Relaxed structures: Eu3B2O6

In Eu3B2O6, one B atom in 8 was replaced by Be, Al or Si. All runs used one cell of 44 atoms, in which the atoms and the lattice relaxed.

Eu3B2O6 (R-3c), spin-polarized, relaxed in r2SCAN:
{"group": "R-3c", "cell": {"a": 9.022, "c": 12.416}, "sites": [["B", "12c", 0, 0, 0.115], ["Eu", "18e", 0, 0.3525, 0.25], ["O", "36f", 0.0079, 0.1575, 0.3867]]}

Be substituting for B in Eu3B2O6 (R-3c), 1 in 8, spin-polarized, relaxed in PBEsol:
{"group": "R3", "cell": {"a": 8.942, "c": 24.377}, "sites": [["B", "3a", 0, 0, 0.1919], ["B", "3a", 0, 0, 0.3078], ["B", "3a", 0, 0, 0.4446], ["B", "3a", 0, 0, 0.56], ["B", "3a", 0, 0, 0.693], ["B", "3a", 0, 0, 0.807], ["B", "3a", 0, 0, 0.9405], ["Be", "3a", 0, 0, 0.0545], ["Eu", "9b", 0.002, 0.6461, 0.6278], ["Eu", "9b", 0.0182, 0.6843, 0.4569], ["Eu", "9b", 0.022, 0.3348, 0.2079], ["Eu", "9b", 0.0253, 0.3378, 0.7095], ["O", "9b", 0.0084, 0.849, 0.5589], ["O", "9b", 0.0092, 0.1599, 0.806], ["O", "9b", 0.0092, 0.16, 0.307], ["O", "9b", 0.0139, 0.8336, 0.0524], ["O", "9b", 0.1589, 0.007, 0.4454], ["O", "9b", 0.1598, 0.0093, 0.9414], ["O", "9b", 0.16, 0.1505, 0.1929], ["O", "9b", 0.1607, 0.1483, 0.6941]]}

Be substituting for B in Eu3B2O6 (R-3c), 1 in 8, spin-polarized, relaxed in r2SCAN:
{"group": "R3", "cell": {"a": 9.018, "c": 24.698}, "sites": [["B", "3a", 0, 0, 0.0598], ["B", "3a", 0, 0, 0.1926], ["B", "3a", 0, 0, 0.3073], ["B", "3a", 0, 0, 0.4395], ["B", "3a", 0, 0, 0.5557], ["B", "3a", 0, 0, 0.6921], ["B", "3a", 0, 0, 0.8088], ["Be", "3a", 0, 0, 0.9453], ["Eu", "9b", 0.0007, 0.6482, 0.8765], ["Eu", "9b", 0.0014, 0.3558, 0.1253], ["Eu", "9b", 0.0046, 0.3587, 0.6239], ["Eu", "9b", 0.0231, 0.6873, 0.7054], ["O", "9b", 0.0076, 0.1575, 0.5549], ["O", "9b", 0.0094, 0.1581, 0.0589], ["O", "9b", 0.0097, 0.8513, 0.8078], ["O", "9b", 0.0126, 0.8535, 0.3063], ["O", "9b", 0.1579, 0.1492, 0.4406], ["O", "9b", 0.1583, 0.0095, 0.1935], ["O", "9b", 0.1585, 0.0096, 0.6929], ["O", "9b", 0.1685, 0.6804, 0.6137]]}

Al substituting for B in Eu3B2O6 (R-3c), 1 in 8, spin-polarized, relaxed in PBEsol:
{"group": "R3", "cell": {"a": 8.923, "c": 24.34}, "sites": [["Al", "3a", 0, 0, 0.0816], ["B", "3a", 0, 0, 0.1774], ["B", "3a", 0, 0, 0.3088], ["B", "3a", 0, 0, 0.4443], ["B", "3a", 0, 0, 0.5587], ["B", "3a", 0, 0, 0.6889], ["B", "3a", 0, 0, 0.8053], ["B", "3a", 0, 0, 0.9409], ["Eu", "9b", 0.0009, 0.3573, 0.3752], ["Eu", "9b", 0.0017, 0.6518, 0.1268], ["Eu", "9b", 0.0061, 0.3608, 0.874], ["Eu", "9b", 0.0252, 0.6913, 0.9589], ["O", "9b", 0.0089, 0.1601, 0.8045], ["O", "9b", 0.01, 0.8496, 0.5576], ["O", "9b", 0.0113, 0.1612, 0.309], ["O", "9b", 0.0188, 0.8252, 0.0512], ["O", "9b", 0.1585, 0.0054, 0.4453], ["O", "9b", 0.1609, 0.1478, 0.6902], ["O", "9b", 0.1611, 0.0109, 0.9409], ["O", "9b", 0.1656, 0.1543, 0.1978]]}

Al substituting for B in Eu3B2O6 (R-3c), 1 in 8, spin-polarized, relaxed in r2SCAN:
{"group": "R3", "cell": {"a": 8.998, "c": 24.619}, "sites": [["Al", "3a", 0, 0, 0.0811], ["B", "3a", 0, 0, 0.1756], ["B", "3a", 0, 0, 0.3083], ["B", "3a", 0, 0, 0.4439], ["B", "3a", 0, 0, 0.5592], ["B", "3a", 0, 0, 0.6888], ["B", "3a", 0, 0, 0.8059], ["B", "3a", 0, 0, 0.9411], ["Eu", "9b", 0, 0.6422, 0.6258], ["Eu", "9b", 0.0008, 0.3568, 0.3748], ["Eu", "9b", 0.0016, 0.6493, 0.1269], ["Eu", "9b", 0.0075, 0.3623, 0.8747], ["O", "9b", 0.01, 0.159, 0.8052], ["O", "9b", 0.0108, 0.8517, 0.5582], ["O", "9b", 0.0114, 0.1596, 0.3085], ["O", "9b", 0.0179, 0.8262, 0.0523], ["O", "9b", 0.1575, 0.0069, 0.4449], ["O", "9b", 0.1593, 0.146, 0.69], ["O", "9b", 0.1593, 0.0108, 0.9411], ["O", "9b", 0.1648, 0.1534, 0.1964]]}

Si substituting for B in Eu3B2O6 (R-3c), 1 in 8, spin-polarized, relaxed in PBEsol:
{"group": "R3", "cell": {"a": 8.953, "c": 24.214}, "sites": [["B", "3a", 0, 0, 0.1745], ["B", "3a", 0, 0, 0.3063], ["B", "3a", 0, 0, 0.4422], ["B", "3a", 0, 0, 0.5571], ["B", "3a", 0, 0, 0.6905], ["B", "3a", 0, 0, 0.8069], ["B", "3a", 0, 0, 0.9436], ["Eu", "9b", 0.001, 0.3554, 0.3742], ["Eu", "9b", 0.0012, 0.6442, 0.1274], ["Eu", "9b", 0.009, 0.3618, 0.875], ["Eu", "9b", 0.0219, 0.6882, 0.9577], ["O", "9b", 0.0094, 0.1599, 0.3065], ["O", "9b", 0.0104, 0.1602, 0.806], ["O", "9b", 0.0105, 0.8502, 0.5561], ["O", "9b", 0.0121, 0.8344, 0.0559], ["O", "9b", 0.1597, 0.0092, 0.4433], ["O", "9b", 0.1598, 0.0089, 0.9437], ["O", "9b", 0.1601, 0.1491, 0.6916], ["O", "9b", 0.1636, 0.1542, 0.194], ["Si", "3a", 0, 0, 0.0846]]}

Si substituting for B in Eu3B2O6 (R-3c), 1 in 8, spin-polarized, relaxed in r2SCAN:
{"group": "R3", "cell": {"a": 9.031, "c": 24.544}, "sites": [["B", "3a", 0, 0, 0.056], ["B", "3a", 0, 0, 0.1921], ["B", "3a", 0, 0, 0.3096], ["B", "3a", 0, 0, 0.4428], ["B", "3a", 0, 0, 0.5586], ["B", "3a", 0, 0, 0.6943], ["B", "3a", 0, 0, 0.8268], ["Eu", "9b", 0.0002, 0.6455, 0.3756], ["Eu", "9b", 0.0216, 0.3339, 0.9597], ["Eu", "9b", 0.0261, 0.6914, 0.2058], ["Eu", "9b", 0.0299, 0.3437, 0.4578], ["O", "9b", 0.0088, 0.158, 0.0559], ["O", "9b", 0.0093, 0.8468, 0.8074], ["O", "9b", 0.0103, 0.1585, 0.5576], ["O", "9b", 0.0112, 0.8528, 0.3086], ["O", "9b", 0.1582, 0.0094, 0.694], ["O", "9b", 0.1589, 0.1476, 0.4436], ["O", "9b", 0.159, 0.0114, 0.1929], ["O", "9b", 0.1693, 0.6781, 0.6092], ["Si", "3a", 0, 0, 0.9154]]}
